Relaxed structures: LaTeO4F

Films of LaTeO4F were cut with (010) or (110) faces. Each has the bulk's composition, and bare surfaces. Indices refer to the conventional cell of the ordered crystal (C2/m). The in-plane lattice was held at the bulk's, and all atoms relaxed.

LaTeO4F (C2/m), relaxed in PBEsol:
{"group": "C2/m", "cell": {"a": 9.746, "b": 7.643, "c": 7.195, "beta": 106.19}, "sites": [["F", "4i", 0.0218, 0, 0.8317], ["La", "4i", 0.2047, 0, 0.1178], ["O", "4i", 0.038, 0.5, 0.7371], ["O", "4i", 0.236, 0, 0.4685], ["O", "8j", 0.1968, 0.3194, 0.1428], ["Te", "4i", 0.1516, 0.5, 0.2846]]}

LaTeO4F (C2/m), relaxed in r2SCAN:
{"group": "C2/m", "cell": {"a": 9.786, "b": 7.669, "c": 7.231, "beta": 106.08}, "sites": [["F", "4i", 0.0231, 0, 0.8318], ["La", "4i", 0.2051, 0, 0.1198], ["O", "4i", 0.0364, 0.5, 0.7358], ["O", "4i", 0.2371, 0, 0.4716], ["O", "8j", 0.195, 0.3205, 0.1441], ["Te", "4i", 0.1513, 0.5, 0.2845]]}

LaTeO4F (C2/m), relaxed in r2SCAN+D3(BJ)-ATM:
{"group": "C2/m", "cell": {"a": 9.714, "b": 7.647, "c": 7.202, "beta": 105.69}, "sites": [["F", "4i", 0.0247, 0, 0.8309], ["La", "4i", 0.2051, 0, 0.1203], ["O", "4i", 0.0368, 0.5, 0.7289], ["O", "4i", 0.2331, 0, 0.4719], ["O", "8j", 0.193, 0.3203, 0.1428], ["Te", "4i", 0.1514, 0.5, 0.2862]]}

The (010) surface of LaTeO4F (C2/m), 7.6 Å film, relaxed in HSE06:
28
Lattice="7.267 -0.0403 0 -2.8022 9.4483 0 0 0 19.5824" pbc="T T F"
O 0.324 1.991 6.546
O 4.14 7.417 6.546
O 3.135 2.293 7.657
O 1.33 7.115 7.657
O 5.475 0.27 7.842
Te 1.539 1.471 7.772
F -0.168 4.56 7.839
F 4.633 4.848 7.839
Te 2.926 7.937 7.772
O -1.01 9.138 7.842
La 5.561 2.716 7.952
La -1.096 6.692 7.952
O 0.613 1.96 9.284
O 3.852 7.448 9.284
O 5.253 2.724 10.299
O -0.788 6.684 10.299
La 0.305 1.968 11.63
La 4.16 7.44 11.63
F 6.034 0.124 11.744
O 0.391 4.414 11.74
O 4.074 4.994 11.74
F -1.569 9.284 11.744
Te 4.327 3.213 11.811
Te 0.138 6.195 11.811
O 2.731 2.391 11.925
O 1.734 7.017 11.925
O 5.542 2.693 13.036
O -1.077 6.715 13.036

The (010) surface of LaTeO4F (C2/m), 7.6 Å film, relaxed in PBEsol:
28
Lattice="7.1952 0.0018 0 -2.7202 9.3597 0 0 0 19.5824" pbc="T T F"
O 0.3 1.974 6.512
O 4.175 7.387 6.512
O 3.122 2.356 7.66
O 1.353 7.005 7.66
O 5.364 0.322 7.827
Te 1.535 1.473 7.754
Te 2.94 7.888 7.754
O -0.889 9.039 7.827
F -0.121 4.508 7.856
F 4.596 4.854 7.856
La 5.526 2.736 7.966
La -1.051 6.625 7.966
O 0.568 1.944 9.274
O 3.907 7.418 9.274
O 5.267 2.738 10.308
O -0.792 6.623 10.308
La 0.309 1.946 11.617
La 4.166 7.416 11.617
F 5.956 0.174 11.726
F -1.481 9.188 11.726
Te 4.301 3.208 11.829
O 0.471 4.359 11.755
O 4.004 5.002 11.755
Te 0.174 6.153 11.829
O 2.713 2.325 11.922
O 1.762 7.036 11.922
O 5.535 2.707 13.07
O -1.06 6.654 13.07

The (010) surface of LaTeO4F (C2/m), 7.6 Å film, relaxed in r2SCAN:
28
Lattice="7.2306 0.0095 0 -2.7236 9.3989 0 0 0 19.5824" pbc="T T F"
O 0.314 1.949 6.52
O 4.193 7.459 6.52
O 3.115 2.376 7.663
O 1.392 7.033 7.663
O 5.365 0.313 7.836
Te 1.548 1.477 7.76
F -0.116 4.515 7.848
F 4.623 4.894 7.848
Te 2.959 7.931 7.76
O -0.858 9.096 7.836
La 5.542 2.749 7.95
La -1.035 6.659 7.95
O 0.587 1.934 9.273
O 3.92 7.474 9.273
O 5.282 2.775 10.31
O -0.775 6.634 10.31
La 0.326 1.96 11.632
La 4.181 7.449 11.632
F 5.985 0.194 11.735
O 0.504 4.396 11.746
O 4.003 5.012 11.746
F -1.478 9.214 11.735
Te 4.321 3.232 11.822
Te 0.186 6.177 11.822
O 2.754 2.333 11.919
O 1.753 7.075 11.919
O 5.554 2.76 13.062
O -1.047 6.649 13.062

The (010) surface of LaTeO4F (C2/m), 7.6 Å film, relaxed in r2SCAN+D3(BJ)-ATM:
28
Lattice="7.1997 0.0395 0 -2.6732 9.338 0 0 0 19.5824" pbc="T T F"
O 0.307 1.909 6.52
O 4.22 7.469 6.52
O 3.094 2.42 7.662
O 1.433 6.957 7.662
O 5.284 0.334 7.842
Te 1.554 1.477 7.761
F -0.088 4.47 7.846
F 4.615 4.907 7.846
Te 2.973 7.901 7.761
O -0.758 9.044 7.842
La 5.519 2.758 7.951
La -0.992 6.62 7.951
O 0.585 1.912 9.272
O 3.942 7.466 9.272
O 5.278 2.797 10.31
O -0.752 6.581 10.31
La 0.345 1.951 11.632
La 4.182 7.427 11.632
F 5.951 0.238 11.736
O 0.579 4.375 11.74
O 3.948 5.003 11.74
F -1.425 9.139 11.736
Te 4.309 3.231 11.822
Te 0.217 6.146 11.822
O 2.77 2.288 11.92
O 1.757 7.089 11.92
O 5.557 2.8 13.062
O -1.03 6.578 13.062

The (110) surface of LaTeO4F (C2/m), 11.8 Å film, relaxed in HSE06:
28
Lattice="7.2671 -0.0312 0 -1.4011 6.0848 0 0 0 24.5825" pbc="T T F"
F 5.422 5.744 5.983
O 0.278 3.249 6.993
La 5.475 4.496 7.643
O 3.06 4.187 7.728
Te 1.483 3.533 8.304
O 5.268 2.556 9.107
O 0.539 4.826 9.192
O 1.733 2.103 9.368
O 6.638 -0.022 9.489
Te 5.6 1.245 10.277
O 4.089 0.575 10.958
La 1.668 0.279 11.055
O 6.746 1.803 11.571
F 5.989 4.998 12.172
F 1.237 4.697 12.41
O 1.88 1.807 13.012
La -0.309 3.362 13.527
O 4.537 3.035 13.625
Te 3.027 2.365 14.305
O 1.988 3.632 15.094
O 6.893 1.507 15.214
O -0.581 4.9 15.39
O 3.359 1.054 15.476
Te 7.143 0.078 16.279
La 1.75 5.199 16.939
O 4.165 5.508 16.854
O 1.081 0.393 17.59
F 1.803 3.951 18.599

The (110) surface of LaTeO4F (C2/m), 11.8 Å film, relaxed in PBEsol:
28
Lattice="7.1952 0.0014 0 -1.3601 6.0419 0 0 0 24.5825" pbc="T T F"
F 5.446 5.74 6.02
O 0.301 3.167 6.991
O 3.075 4.224 7.721
La 5.477 4.489 7.669
Te 1.516 3.491 8.311
O 5.155 2.553 9.086
O 0.513 4.779 9.195
O 1.817 2.056 9.388
O 5.253 6.03 9.525
Te 5.536 1.267 10.3
La 1.639 0.27 11.06
O 4.054 0.557 11.051
O 6.728 1.879 11.557
F 1.26 4.601 12.327
F 5.937 5.068 12.256
O 1.829 1.748 13.026
O 4.503 3.07 13.532
La -0.277 3.356 13.523
Te 3.021 2.36 14.283
O 1.944 3.638 15.058
O 6.74 1.571 15.195
O -0.511 4.889 15.388
O 3.402 1.074 15.497
Te 7.042 0.136 16.272
La 1.72 5.18 16.914
O 4.122 5.445 16.861
O 1.061 0.459 17.591
F 1.751 3.928 18.562

The (110) surface of LaTeO4F (C2/m), 11.8 Å film, relaxed in r2SCAN:
28
Lattice="7.2306 0.0074 0 -1.3618 6.0651 0 0 0 24.5825" pbc="T T F"
F 5.477 5.844 6.028
O 0.327 3.197 6.981
La 5.505 4.522 7.64
O 3.081 4.25 7.716
Te 1.532 3.514 8.297
O 5.188 2.566 9.082
O 0.538 4.784 9.19
O 1.832 2.079 9.358
O 6.631 0.011 9.51
Te 5.568 1.284 10.286
O 4.092 0.582 11.035
La 1.66 0.279 11.055
O 6.75 1.9 11.535
F 1.273 4.61 12.329
F 5.968 5.104 12.253
O 1.853 1.749 13.048
O 4.51 3.067 13.547
La -0.288 3.363 13.528
Te 3.035 2.365 14.296
O 1.972 3.637 15.072
O 6.77 1.57 15.225
O -0.528 4.922 15.392
O 3.414 1.082 15.5
Te 7.071 0.135 16.285
La 1.736 5.192 16.943
O 4.159 5.464 16.867
O 1.045 0.444 17.602
F 1.764 3.87 18.554

The (110) surface of LaTeO4F (C2/m), 11.8 Å film, relaxed in r2SCAN+D3(BJ)-ATM:
28
Lattice="7.2 0.0305 0 -1.3367 6.0349 0 0 0 24.5825" pbc="T T F"
F 5.475 5.904 6.083
O 0.327 3.166 6.984
La 5.489 4.525 7.649
O 3.072 4.247 7.701
Te 1.538 3.488 8.293
O 5.133 2.572 9.093
O 0.542 4.749 9.195
O 1.859 2.05 9.344
O 5.25 6.058 9.534
Te 5.533 1.305 10.307
La 1.651 0.278 11.055
O 4.077 0.603 11.093
O 6.739 1.943 11.52
F 1.288 4.551 12.286
F 5.953 5.144 12.296
O 1.839 1.718 13.063
O 4.501 3.057 13.489
La -0.273 3.352 13.528
Te 3.045 2.355 14.275
O 1.991 3.637 15.049
O 6.718 1.61 15.239
O -0.501 4.916 15.388
O 3.445 1.089 15.489
Te 7.039 0.173 16.289
La 1.752 5.17 16.933
O 4.168 5.449 16.881
O 1.05 0.464 17.598
F 1.766 3.791 18.5
